Relaxed structures: Fe2Pd3Ni

The outermost plane of Fe on both faces of a (100) film of Fe2Pd3Ni was replaced by Mn, Co or Ru. The film has 18 atoms in its cell. They relaxed, at the in-plane lattice that an earlier step gave it.

A (100) film of Fe2Pd3Ni, about 12 Å thick ({112} on the underlying tetragonal axes), spin-polarized, relaxed in PBEsol:
18
Lattice="3.7716 0 0 0 5.2598 0 0 0 23.5433" pbc="T T F"
Pd 0 0.087 6.556
Fe 0 2.858 6.73
Ni 1.886 4.088 7.74
Pd 1.886 1.476 7.774
Fe 0 0.15 9.093
Pd 0 2.791 9.186
Fe 1.886 1.593 10.492
Pd 1.886 4.21 10.451
Pd 0 0.283 11.772
Ni 0 2.913 11.772
Pd 1.886 1.616 13.092
Fe 1.886 4.233 13.052
Pd 0 3.035 14.357
Fe 0 0.417 14.45
Ni 1.886 1.738 15.803
Pd 1.886 4.351 15.769
Fe 0 2.968 16.813
Pd 0 0.48 16.987

A (100) film of Fe2Pd3Ni, about 12 Å thick ({112} on the underlying tetragonal axes), spin-polarized, relaxed in r2SCAN:
18
Lattice="3.7716 0 0 0 5.2598 0 0 0 23.5433" pbc="T T F"
Pd 0 5.206 6.416
Fe 0 2.716 6.627
Ni 1.886 3.967 7.64
Pd 1.886 1.349 7.695
Fe 0 0.024 8.965
Pd 0 2.679 9.133
Pd 1.886 4.21 10.382
Fe 1.886 1.605 10.523
Pd 0 0.283 11.772
Ni 0 2.913 11.772
Fe 1.886 4.221 13.02
Pd 1.886 1.616 13.161
Pd 0 3.147 14.41
Fe 0 0.542 14.579
Pd 1.886 4.477 15.849
Ni 1.886 1.859 15.903
Fe 0 3.11 16.916
Pd 0 0.62 17.127

A (100) film of Fe2Pd3Ni, about 12 Å thick ({112} on the underlying tetragonal axes), with Mn for the outermost Fe, spin-polarized, relaxed in PBEsol:
18
Lattice="3.7716 0 0 0 5.2598 0 0 0 23.4343" pbc="T T F"
Pd 0 0.029 6.467
Mn 0 2.756 6.549
Pd 1.886 1.41 7.754
Ni 1.886 4.076 7.755
Fe 0 0.081 8.986
Pd 0 2.751 9.142
Pd 1.886 4.21 10.389
Fe 1.886 1.595 10.451
Pd 0 0.283 11.717
Ni 0 2.913 11.717
Pd 1.886 1.616 13.045
Fe 1.886 4.231 12.984
Pd 0 3.075 14.293
Fe 0 0.485 14.448
Ni 1.886 1.751 15.68
Pd 1.886 4.417 15.68
Mn 0 3.07 16.885
Pd 0 0.538 16.968

A (100) film of Fe2Pd3Ni, about 12 Å thick ({112} on the underlying tetragonal axes), with Mn for the outermost Fe, spin-polarized, relaxed in r2SCAN:
18
Lattice="3.7716 0 0 0 5.2598 0 0 0 23.4343" pbc="T T F"
Pd 0 5.163 6.346
Mn 0 2.624 6.41
Pd 1.886 1.311 7.686
Ni 1.886 3.967 7.674
Fe 0 5.24 8.876
Pd 0 2.655 9.106
Pd 1.886 4.203 10.336
Fe 1.886 1.588 10.462
Pd 0 0.283 11.717
Ni 0 2.913 11.717
Fe 1.886 4.238 12.972
Pd 1.886 1.623 13.098
Pd 0 3.171 14.328
Fe 0 0.586 14.558
Pd 1.886 4.516 15.748
Ni 1.886 1.859 15.76
Mn 0 3.202 17.024
Pd 0 0.663 17.088

A (100) film of Fe2Pd3Ni, about 12 Å thick ({112} on the underlying tetragonal axes), with Co for the outermost Fe, spin-polarized, relaxed in PBEsol:
18
Lattice="3.7716 0 0 0 5.2598 0 0 0 23.4343" pbc="T T F"
Pd 0 0.062 6.516
Co 0 2.843 6.7
Pd 1.886 1.463 7.746
Ni 1.886 4.065 7.684
Fe 0 0.128 9.026
Pd 0 2.771 9.146
Fe 1.886 1.592 10.447
Pd 1.886 4.21 10.388
Pd 0 0.283 11.717
Ni 0 2.913 11.717
Pd 1.886 1.616 13.046
Fe 1.886 4.234 12.987
Pd 0 3.056 14.288
Fe 0 0.438 14.409
Pd 1.886 4.363 15.688
Ni 1.886 1.761 15.75
Co 0 2.983 16.734
Pd 0 0.505 16.918

A (100) film of Fe2Pd3Ni, about 12 Å thick ({112} on the underlying tetragonal axes), with Ru for the outermost Fe, spin-polarized, relaxed in PBEsol:
18
Lattice="3.7716 0 0 0 5.2598 0 0 0 23.4343" pbc="T T F"
Pd 0 0.163 6.477
Ru 0 2.87 6.548
Ni 1.886 4.091 7.624
Pd 1.886 1.46 7.78
Fe 0 0.148 9.048
Pd 0 2.794 9.13
Fe 1.886 1.602 10.449
Pd 1.886 4.213 10.387
Pd 0 0.283 11.717
Ni 0 2.913 11.717
Pd 1.886 1.613 13.047
Fe 1.886 4.224 12.985
Pd 0 3.032 14.304
Fe 0 0.418 14.386
Pd 1.886 4.367 15.654
Ni 1.886 1.735 15.811
Ru 0 2.956 16.887
Pd 0 0.404 16.957

A (100) film of Fe2Pd3Ni, about 12 Å thick ({112} on the underlying tetragonal axes), with Ru for the outermost Fe, spin-polarized, relaxed in r2SCAN:
18
Lattice="3.7716 0 0 0 5.2598 0 0 0 23.4343" pbc="T T F"
Pd 0 0.157 6.353
Ru 0 2.855 6.459
Ni 1.886 4.073 7.528
Pd 1.886 1.418 7.713
Fe 0 0.11 8.965
Pd 0 2.76 9.083
Pd 1.886 4.211 10.357
Fe 1.886 1.61 10.452
Pd 0 0.283 11.717
Ni 0 2.913 11.717
Fe 1.886 4.216 12.982
Pd 1.886 1.615 13.077
Pd 0 3.066 14.351
Fe 0 0.457 14.469
Pd 1.886 4.409 15.721
Ni 1.886 1.754 15.906
Ru 0 2.971 16.975
Pd 0 0.409 17.082
